Relaxed structures: SnZnO2

Hydrostatic pressure was applied to SnZnO2. The atoms and the lattice relaxed at each pressure.

SnZnO2 (P4mm), unstable to distortion according to a learned potential, relaxed in PBE+D3(BJ) (VASP):
{"group": "P4mm", "cell": {"a": 3.912, "c": 16.691}, "sites": [["O", "2c", 0, 0.5, 0.0182], ["O", "2c", 0, 0.5, 0.2131], ["O", "2c", 0, 0.5, 0.4943], ["O", "2c", 0, 0.5, 0.7586], ["Sn", "1a", 0, 0, 0.2791], ["Sn", "1a", 0, 0, 0.5617], ["Sn", "1a", 0, 0, 0.8252], ["Sn", "1b", 0.5, 0.5, 0.4244], ["Zn", "1a", 0, 0, 0.0406], ["Zn", "1b", 0.5, 0.5, 0.1803], ["Zn", "1b", 0.5, 0.5, 0.7277], ["Zn", "1b", 0.5, 0.5, 0.9926]]}

SnZnO2 (P4mm), at 1 GPa, relaxed in PBE+D3(BJ) (VASP):
{"group": "P4mm", "cell": {"a": 3.897, "c": 16.229}, "sites": [["O", "2c", 0, 0.5, 0.0173], ["O", "2c", 0, 0.5, 0.2127], ["O", "2c", 0, 0.5, 0.4964], ["O", "2c", 0, 0.5, 0.7577], ["Sn", "1a", 0, 0, 0.2806], ["Sn", "1a", 0, 0, 0.5656], ["Sn", "1a", 0, 0, 0.8263], ["Sn", "1b", 0.5, 0.5, 0.4245], ["Zn", "1a", 0, 0, 0.0425], ["Zn", "1b", 0.5, 0.5, 0.178], ["Zn", "1b", 0.5, 0.5, 0.7252], ["Zn", "1b", 0.5, 0.5, 0.9892]]}

SnZnO2 (P4mm), at 2 GPa, relaxed in PBE+D3(BJ) (VASP):
{"group": "P4mm", "cell": {"a": 3.884, "c": 15.897}, "sites": [["O", "2c", 0, 0.5, 0.0167], ["O", "2c", 0, 0.5, 0.2121], ["O", "2c", 0, 0.5, 0.4975], ["O", "2c", 0, 0.5, 0.7577], ["Sn", "1a", 0, 0, 0.2816], ["Sn", "1a", 0, 0, 0.5681], ["Sn", "1a", 0, 0, 0.8278], ["Sn", "1b", 0.5, 0.5, 0.424], ["Zn", "1a", 0, 0, 0.0445], ["Zn", "1b", 0.5, 0.5, 0.1758], ["Zn", "1b", 0.5, 0.5, 0.724], ["Zn", "1b", 0.5, 0.5, 0.9863]]}

SnZnO2 (P4mm), at 3 GPa, relaxed in PBE+D3(BJ) (VASP):
{"group": "P4mm", "cell": {"a": 3.872, "c": 15.62}, "sites": [["O", "2c", 0, 0.5, 0.0163], ["O", "2c", 0, 0.5, 0.2119], ["O", "2c", 0, 0.5, 0.4986], ["O", "2c", 0, 0.5, 0.7571], ["Sn", "1a", 0, 0, 0.2828], ["Sn", "1a", 0, 0, 0.5704], ["Sn", "1a", 0, 0, 0.8285], ["Sn", "1b", 0.5, 0.5, 0.4239], ["Zn", "1a", 0, 0, 0.0461], ["Zn", "1b", 0.5, 0.5, 0.1744], ["Zn", "1b", 0.5, 0.5, 0.7221], ["Zn", "1b", 0.5, 0.5, 0.984]]}

SnZnO2 (P4mm), at 4 GPa, relaxed in PBE+D3(BJ) (VASP):
{"group": "P4mm", "cell": {"a": 3.86, "c": 15.399}, "sites": [["O", "2c", 0, 0.5, 0.016], ["O", "2c", 0, 0.5, 0.2116], ["O", "2c", 0, 0.5, 0.4992], ["O", "2c", 0, 0.5, 0.7571], ["Sn", "1a", 0, 0, 0.2836], ["Sn", "1a", 0, 0, 0.5721], ["Sn", "1a", 0, 0, 0.8296], ["Sn", "1b", 0.5, 0.5, 0.4234], ["Zn", "1a", 0, 0, 0.0477], ["Zn", "1b", 0.5, 0.5, 0.1728], ["Zn", "1b", 0.5, 0.5, 0.721], ["Zn", "1b", 0.5, 0.5, 0.982]]}
